Orthorhombic TiVN2 from first principles

TiVN2 was built from NbVN2 (Pmm2; itself made from NbN by substitution) by replacing Nb by Ti.

Method
VASP relaxed the cell in r2SCAN, with PBE PAW potentials (N, Ti_sv, V_sv), a 520 eV cutoff, Gaussian smearing of 0.1 eV. A copy was also relaxed with PBEsol (VASP) and the machine-learned potential SevenNet-l3i5.

Computing times, on virtual CPUs of a shared Intel Xeon server
Method | k-points | One run
r2SCAN (VASP) | 13×12×7 | 2.6 min on 1 CPU
PBEsol (VASP) | 13×12×7 | 1.8 min on 1 CPU
SCAN (VASP) | 13×12×7 | 4.1 min on 1 CPU
SevenNet-l3i5 | n/a | under 1 s on 1 CPU
One run is the wall time to compute the 4-atom cell from scratch, at fixed geometry with those k-points, plus any analysis of its bands, orbitals and charges, which differs between methods.

The Fermi velocity is from interpolated bands, which at times puts it 10 to 20% too low. The density of states is a broadened average over interpolated bands, and can be 20% or more from the value at the Fermi level itself.

Structure
The crystal is orthorhombic (Pmm2). Its primitive cell in POSCAR format:
TiVN2
1.0
2.6627 0 0
0 2.8167 0
0 0 4.8772
N V Ti
2 1 1
Direct
0 0.5 0.1723
0 0 0.6602
0.5 0 0.3375
0.5 0.5 0.8299

Stability
At 0 K, PBEsol finds no imaginary vibration at the zone centre.

Properties
Formation energy (eV/atom): r2SCAN gives −1.452, PBEsol gives −1.466, SevenNet-l3i5 gives −1.324
Volume per atom (Å³): r2SCAN gives 9.14, PBEsol gives 8.94, SevenNet-l3i5 gives 9.23
Bulk modulus (GPa): SevenNet-l3i5 gives 283
Density of states at E_F (states/eV per atom): r2SCAN gives 0.75, PBEsol gives 0.77
Highest phonon at Γ (cm⁻¹): PBEsol gives 613, SevenNet-l3i5 gives 653
Mean Fermi velocity (10⁵ m/s): r2SCAN gives 2.2, PBEsol gives 2.2

It has no band gap in r2SCAN, and the states at the Fermi level are mainly V d and Ti d.